Computed properties of Ba3LaCu4 (P4/mmm)

Ba3LaCu4 was built from Ba3LaAu4 (P4/mmm) by replacing Au by Cu.

Method
VASP relaxed the cell in r2SCAN, with PBE PAW potentials (Cu, Ba_sv_GW, La), a 520 eV cutoff, Gaussian smearing of 0.1 eV. That geometry also served for the hybrid HSE06 (VASP). A copy was also relaxed with PBEsol (VASP) and the machine-learned potential PET-OMat-S.

Computing times, on virtual CPUs of a shared Intel Xeon server
Method | k-points | One run
r2SCAN (VASP) | 10×10×3 | not given
r2SCAN (GPAW) | 10×10×3 | 6.8 min on 8 CPUs
PBEsol (VASP) | 10×10×3 | not given
OFR2 (VASP) | 10×10×3 | not given
HSE06 (VASP) | 8×8×2 | not given
PET-OMat-S | n/a | under 1 s on 1 CPU
One run is the wall time to compute the 8-atom cell from scratch, at fixed geometry with those k-points, plus any analysis of its bands, orbitals and charges, which differs between methods. HSE06 (VASP) takes its exact exchange from every second k-point along each axis.

HSE06 tends to make a metal's bands too wide and its moments too large, so a GGA is often nearer to measurement. The density of states is a broadened average over interpolated bands, and can be 20% or more from the value at the Fermi level itself.

Structure
The crystal is tetragonal (P4/mmm). Its primitive cell in extended XYZ format, in Å:
8
Lattice="3.8617 0 0 0 3.8617 0 0 0 15.4712" pbc="T T T"
Ba 0 0 0
Ba 0 0 3.944
Ba 0 0 11.527
La 0 0 7.736
Cu 1.931 1.931 1.917
Cu 1.931 1.931 13.555
Cu 1.931 1.931 6.393
Cu 1.931 1.931 9.078

Properties
Formation energy (eV/atom): r2SCAN gives 0.033, PBEsol gives 0.050, PET-OMat-S gives 0.017
Volume per atom (Å³): r2SCAN gives 28.84, PBEsol gives 27.15, PET-OMat-S gives 29.18
Bulk modulus (GPa): PET-OMat-S gives 29
Density of states at E_F (states/eV per atom): r2SCAN gives 0.91, HSE06 gives 0.73, PBEsol gives 0.93

It has no band gap in r2SCAN. It has none in HSE06 either.

Stability
At 0 K, PET-OMat-S finds no imaginary vibration in a supercell of 32 atoms. In r2SCAN it is unstable against its elements.